Crystal record: HfZr2PtAuNiAl3 (Imm2)

HfZr2PtAuNiAl3 was derived from HfZr2Pt2NiAl3 (Amm2) by replacing 50% of the Pt by Au in an ordered pattern.

Method
The geometry is from r2SCAN (our DFT code, 500 eV cutoff) under symmetry constraints. Values from the hybrid HSE06 (our DFT code) and PBEsol (our DFT code) follow a separate relaxation.

Computing times, on virtual CPUs of a shared AMD EPYC server
Method | k-points | One run
r2SCAN (our DFT code) | 5×5×5 | 3.5 min on 1 CPU
r2SCAN (VASP) | 5×5×5 | not given
PBEsol (our DFT code) | 5×5×5 | 2.3 min on 1 CPU
MGGAC (VASP) | 5×5×5 | not given
r2SCAN+rVV10 (our DFT code) | 5×5×5 | 2.1 min on 1 CPU
HSEsol (our DFT code) | 5×5×5 | 2.6 min on 12 CPUs
HSE06 (our DFT code) | 5×5×5 | 2.1 min on 16 CPUs
One run is the wall time to compute the 18-atom cell from scratch, at fixed geometry with those k-points, plus any analysis of its bands, orbitals and charges, which differs between methods.

The properties listed below are for a state with no moment on Ni. HSE06 tends to make a metal's bands too wide and its moments too large, so a GGA is often nearer to measurement. The density of states is a broadened average over interpolated bands, and can be 20% or more from the value at the Fermi level itself.

Structure
The crystal is orthorhombic (Imm2). Its primitive cell in POSCAR format:
HfZr2PtAuNiAl3
1.0
-7.8783 0 0
0 0 6.7842
3.9392 5.8159 3.3921
Al Ni Zr Hf Au Pt
6 2 4 2 2 2
Direct
0.25 0.3644 0
0.75 0.3695 0
0.3696 0.6019 0.2392
0.8689 0.601 0.2377
0.1304 0.8411 0.7608
0.6311 0.8387 0.7623
0.0011 0.6063 0
0.4989 0.6063 0
0.2027 0.1977 0.4043
0.7016 0.1977 0.4043
0.7984 0.602 0.5957
0.2973 0.602 0.5957
0.0118 0.0043 0
0.4882 0.0043 0
0.9118 0.939 0.3236
0.5882 0.2626 0.6764
0.4168 0.935 0.3335
0.0832 0.2686 0.6665

Properties
Property | Method and value
Formation energy (eV/atom) | r2SCAN gives −0.843, HSE06 gives −0.860, PBEsol gives −0.794
Volume per atom (Å³) | r2SCAN gives 17.27, HSE06 gives 17.25, PBEsol gives 16.99
Density of states within 0.4 eV of E_F (states/eV per atom) | r2SCAN gives 0.50, HSE06 gives 0.40, PBEsol gives 0.55

It has no band gap in r2SCAN. It has none in HSEsol or HSE06 either.

Stability
At 0 K, the machine-learned potential SevenNet-l3i5 finds no imaginary vibration in a supercell of 36 atoms. Its r2SCAN energy of mixing from HfZr2Pt2NiAl3 and HfZr2Au2NiAl3 in the Amm2 structure is +4 meV/atom.